Relaxed structures: WMoIrPt

In WMoIrPt, every Mo atom was replaced by Nb, Ru or Ta. Each began in the structure of WMoIrPt, and the atoms and the lattice relaxed within its symmetry.

WNbIrPt (Pmm2), relaxed in PBE (ABINIT):
{"group": "Pmm2", "cell": {"a": 2.8, "b": 4.569, "c": 4.928}, "sites": [["Ir", "1c", 0.5, 0, 0.6754], ["Nb", "1b", 0, 0.5, 0.8245], ["Pt", "1d", 0.5, 0.5, 0.3228], ["W", "1a", 0, 0, 0.1773]]}

WRuIrPt (Pmm2), relaxed in PBE (ABINIT):
{"group": "Pmm2", "cell": {"a": 2.777, "b": 4.422, "c": 4.837}, "sites": [["Ir", "1c", 0.5, 0, 0.6717], ["Pt", "1d", 0.5, 0.5, 0.3382], ["Ru", "1b", 0, 0.5, 0.8334], ["W", "1a", 0, 0, 0.1567]]}

WTaIrPt (Pmm2), relaxed in PBE (ABINIT):
{"group": "Pmm2", "cell": {"a": 2.807, "b": 4.566, "c": 4.929}, "sites": [["Ir", "1c", 0.5, 0, 0.6759], ["Pt", "1d", 0.5, 0.5, 0.3218], ["Ta", "1b", 0, 0.5, 0.8239], ["W", "1a", 0, 0, 0.1784]]}

WNbIrPt (Pmm2), held on the lattice of WMoIrPt, relaxed in r2SCAN (VASP):
{"group": "Pmm2", "cell": {"a": 2.757, "b": 4.468, "c": 4.88}, "sites": [["Ir", "1c", 0.5, 0, 0.6749], ["Nb", "1b", 0, 0.5, 0.8253], ["Pt", "1d", 0.5, 0.5, 0.3238], ["W", "1a", 0, 0, 0.176]]}

WNbIrPt (Pmm2), held on the lattice of WMoIrPt, relaxed in PBE (ABINIT):
{"group": "Pmm2", "cell": {"a": 2.771, "b": 4.487, "c": 4.898}, "sites": [["Ir", "1c", 0.5, 0, 0.6748], ["Nb", "1b", 0, 0.5, 0.8254], ["Pt", "1d", 0.5, 0.5, 0.324], ["W", "1a", 0, 0, 0.1758]]}
